Relaxed structures: SiGe

In SiGe, one Ge atom in 15 (site 3 of 3) was replaced by S or Sn. All runs used one cell of 30 atoms, in which the atoms and the lattice relaxed.

S substituting for Ge (site 3 of 3) in SiGe (Imm2), 1 in 15, relaxed in PBEsol (GPAW):
30
Lattice="-3.9124 -7.851 0 7.8037 -3.915 0 -1.9457 5.883 8.3868" pbc="T T T"
Si 1.898 -9.798 0.01
Si -1.958 -5.887 0.012
Si 1.989 -5.891 0.01
Si 5.884 -5.877 0.073
Si 1.916 -1.961 0.073
Ge -1.986 -7.831 1.418
Ge 1.944 -7.845 1.408
Ge -1.93 -3.943 1.418
Ge 1.933 -3.946 1.414
Ge 5.867 -3.892 1.414
Si -0.016 -7.852 2.804
Si 3.903 -7.838 2.804
Si 0.004 -3.936 2.849
Si 3.9 -3.919 2.805
Si -0.009 0.012 2.849
Si -0.029 -5.903 4.145
Si 3.916 -5.879 4.124
Si 3.883 -1.96 4.124
Si 0.025 1.98 4.145
Si -0.002 -1.962 4.156
Ge 1.949 -5.794 5.468
Ge 1.955 -1.975 5.543
Ge -1.959 -1.948 5.543
Ge -1.954 1.871 5.468
Ge 1.954 1.964 5.56
Ge -2.019 -3.917 7.004
Ge 1.928 -3.92 7.024
Ge -1.933 -0.004 7.024
Ge 2.015 -0.007 7.004
S -1.948 3.921 7.143

Sn substituting for Ge (site 3 of 3) in SiGe (Imm2), 1 in 15, relaxed in PBEsol (GPAW):
30
Lattice="-3.9526 -7.8871 0 7.9051 -3.9434 0 -1.9762 5.9153 8.3759" pbc="T T T"
Si 2.005 -9.859 0.01
Si -1.976 -5.915 0.02
Si 1.947 -5.915 0.01
Si 5.817 -5.908 0.083
Si 2.088 -1.979 0.083
Ge -1.947 -7.88 1.431
Ge 1.976 -7.887 1.407
Ge -2.006 -3.951 1.431
Ge 1.983 -3.966 1.431
Ge 5.922 -3.921 1.431
Si 0.018 -7.874 2.829
Si 3.935 -7.9 2.829
Si -0.015 -3.927 2.802
Si 3.953 -3.943 2.818
Si 0.015 -0.017 2.802
Si -0.007 -5.888 4.131
Si 3.974 -5.91 4.135
Si 3.932 -1.977 4.135
Si 0.007 1.944 4.131
Si 0 -1.972 4.155
Ge 1.982 -5.81 5.472
Ge -1.982 1.866 5.472
Ge 1.976 1.972 5.536
Ge -1.975 -1.997 5.551
Ge 1.975 -1.946 5.551
Ge -1.934 -3.961 7.005
Ge 1.994 -3.91 7.002
Ge -1.994 -0.033 7.002
Ge 1.934 0.017 7.005
Sn -1.976 3.943 7.001
